Relaxed structures: MgCdZn2O4

One point defect at a time was put into MgCdZn2O4: Mg vacancy; Cd vacancy. The perfect cell has 32 atoms. Its lattice was held, and the atoms relaxed.

A neutral Mg vacancy in MgCdZn2O4 (Pm), 32-atom cell, spin-polarized, relaxed in PBEsol (Quantum ESPRESSO):
31
Lattice="-5.315 0 5.7625 5.3808 0 5.8238 -5.3479 6.6217 -0.0307" pbc="T T T"
O -1.739 1.655 0.763
Cd -2.67 3.23 1.894
O -4.914 6.55 1.926
Zn 0.066 0.009 3.872
Zn -5.289 3.335 3.858
Zn 0.066 3.302 3.872
O -1.927 0.022 3.988
O -1.927 3.289 3.988
O -1.922 6.596 4.044
O 0.86 1.655 4.542
O -4.692 1.655 4.663
Zn -2.669 1.655 4.754
Zn -2.661 4.924 4.808
Zn -8.009 5.008 4.778
O -4.632 4.985 4.803
Zn 2.738 1.655 4.886
O -2.877 1.655 6.632
O -7.271 4.972 6.561
O -1.923 4.96 6.592
Mg -5.007 1.655 6.69
Mg 0.028 4.943 6.711
Mg -5.32 4.99 6.681
Cd 2.71 0.081 7.718
O -4.881 3.382 7.719
Cd -2.631 3.373 7.828
O -4.739 6.439 7.828
Cd -7.979 6.559 7.797
O 0.609 3.494 7.859
Zn -5.256 6.597 9.651
O -1.889 3.336 9.837
O -4.599 4.948 10.596

A neutral Cd vacancy in MgCdZn2O4 (Pm), 32-atom cell, spin-polarized, relaxed in PBEsol (Quantum ESPRESSO):
31
Lattice="-5.315 0 5.7625 5.3808 0 5.8238 -5.3479 6.6217 -0.0307" pbc="T T T"
O -2.04 1.799 0.781
O 0.026 0 1.911
Cd -2.693 3.498 1.968
Zn 0.051 0 3.86
Zn -5.3 3.329 3.854
Zn 0.048 3.293 3.885
O -1.974 0 4.035
O -1.958 3.279 4
O 3.484 0 4.12
Zn -2.634 4.988 4.749
O 0.722 1.64 4.802
Zn 2.714 1.633 4.779
O -4.645 1.676 4.786
Zn -8.003 4.993 4.837
O -4.626 4.982 4.771
Zn -2.655 1.629 4.867
O -1.857 1.562 6.594
O -2.007 4.823 6.575
O -7.205 5.06 6.563
Mg 0.098 1.609 6.742
Mg -5.367 1.685 6.666
Mg -0.019 4.937 6.696
Mg -5.25 5.013 6.711
O -4.856 3.311 7.7
O 0.492 3.31 7.731
O 0.695 0 7.75
Cd 2.928 0 7.752
Cd -2.661 3.124 7.761
Zn 0.107 0 9.631
O -1.925 3.342 9.793
O -4.612 4.946 10.579
